Hf2Sn2PtS10 (P3m1)

This crystal was modelled from Hf2Sn2PtSe10 (P3m1; itself made from SnSe2 by substitution) by replacing Se by S.

How was it computed?
Quantum ESPRESSO relaxed the cell in rev-vdW-DF2, with GBRV 1.5 ultrasoft PBE pseudopotentials, cutoffs of 60 Ry for the orbitals and 480 Ry for the density, and Gaussian smearing of 0.1 eV. That geometry also served for SCAN (GPAW). A copy was also relaxed with LDA (VASP).

Computing times, on virtual CPUs of a shared server
Method | k-points | One run
rev-vdW-DF2 (Quantum ESPRESSO) | 8×8×1 | 6.4 min on 8 CPUs
LDA (VASP) | 8×8×1 | not given
SCAN (GPAW) | 8×8×1 | not given
One run is the wall time to compute the 15-atom cell from scratch, at fixed geometry with those k-points, plus any analysis of its bands, orbitals and charges, which differs between methods.

Spin-orbit coupling is left out of the properties listed below, though the crystal holds Pt. The formation energy's elemental references include the S8 molecule.

Where are the atoms?
The crystal is trigonal (P3m1). Its primitive cell in fractional coordinates:
a, b, c = 3.634, 3.634, 28.591 Å; α, β, γ = 90°, 90°, 120°
S 0.6667 0.3333 0.1527
S 0.3333 0.6667 0.0496
S 0.6667 0.3333 0.3566
S 0.3333 0.6667 0.2537
S 0.6667 0.3333 0.5581
S 0.3333 0.6667 0.4618
S 0.6667 0.3333 0.7402
S 0.3333 0.6667 0.6418
S 0.6667 0.3333 0.9445
S 0.3333 0.6667 0.8412
Sn 0 0 0.997
Sn 0 0 0.4091
Hf 0 0 0.2032
Hf 0 0 0.7907
Pt 0 0 0.5999

What does the calculation predict?
Property | rev-vdW-DF2 | SCAN | LDA
Band gap (eV) | 0.59 | 0.88 | 0.35
Formation energy (eV/atom) | −0.986 | n/a | −0.990
Volume per atom (Å³) | 21.80 | n/a | 20.49
Harmonic-mean electron mass (m_e) | n/a | n/a | 0.462

In rev-vdW-DF2 the gap is indirect; the valence edge is mainly S p; the conduction edge is mainly Hf d and S p.